Relaxed structures: Mg3ZnO4

In Mg3ZnO4, every Mg atom was replaced by Ca, Sr or Cd. Each began in the structure of Mg3ZnO4, and the atoms and the lattice relaxed within its symmetry.

Mg3ZnO4 (Cmmm), relaxed in r2SCAN (VASP):
{"group": "Cmmm", "cell": {"a": 5.959, "b": 8.43, "c": 2.985}, "sites": [["Mg", "2a", 0, 0, 0], ["Mg", "4f", 0.25, 0.25, 0.5], ["O", "4h", 0.2445, 0, 0.5], ["O", "4i", 0, 0.247, 0], ["Zn", "2b", 0, 0.5, 0]]}

Mg3ZnO4 (Cmmm), relaxed in AM05 (SIESTA):
{"group": "Cmmm", "cell": {"a": 6.003, "b": 8.498, "c": 3.009}, "sites": [["Mg", "2a", 0, 0, 0], ["Mg", "4f", 0.25, 0.25, 0.5], ["O", "4h", 0.2464, 0, 0.5], ["O", "4i", 0, 0.2477, 0], ["Zn", "2b", 0, 0.5, 0]]}

Ca3ZnO4 (Cmmm), relaxed in PBEsol (VASP):
{"group": "Cmmm", "cell": {"a": 6.529, "b": 9.38, "c": 3.294}, "sites": [["Ca", "2a", 0, 0, 0], ["Ca", "4f", 0.25, 0.25, 0.5], ["O", "4h", 0.2347, 0.5, 0.5], ["O", "4i", 0, 0.2495, 0], ["Zn", "2b", 0, 0.5, 0]]}

Ca3ZnO4 (Cmmm), relaxed in AM05 (SIESTA):
{"group": "Cmmm", "cell": {"a": 6.549, "b": 9.388, "c": 3.3}, "sites": [["Ca", "2a", 0, 0, 0], ["Ca", "4f", 0.25, 0.25, 0.5], ["O", "4h", 0.2353, 0.5, 0.5], ["O", "4i", 0, 0.2504, 0], ["Zn", "2b", 0, 0.5, 0]]}

Sr3ZnO4 (Cmmm), unstable to distortion according to a learned potential, relaxed in PBEsol (VASP):
{"group": "Cmmm", "cell": {"a": 6.909, "b": 10.415, "c": 3.415}, "sites": [["O", "4h", 0.2115, 0.5, 0.5], ["O", "4i", 0, 0.232, 0], ["Sr", "2a", 0, 0, 0], ["Sr", "4f", 0.25, 0.25, 0.5], ["Zn", "2b", 0, 0.5, 0]]}

Sr3ZnO4 (Cmmm), unstable to distortion according to a learned potential, relaxed in AM05 (SIESTA):
{"group": "Cmmm", "cell": {"a": 6.937, "b": 10.323, "c": 3.443}, "sites": [["O", "4h", 0.2143, 0.5, 0.5], ["O", "4i", 0, 0.2365, 0], ["Sr", "2a", 0, 0, 0], ["Sr", "4f", 0.25, 0.25, 0.5], ["Zn", "2b", 0, 0.5, 0]]}

Cd3ZnO4 (Cmmm), relaxed in AM05 (SIESTA):
{"group": "Cmmm", "cell": {"a": 6.517, "b": 9.191, "c": 3.27}, "sites": [["Cd", "2a", 0, 0, 0], ["Cd", "4f", 0.25, 0.25, 0.5], ["O", "4h", 0.2399, 0.5, 0.5], ["O", "4i", 0, 0.2696, 0], ["Zn", "2b", 0, 0.5, 0]]}
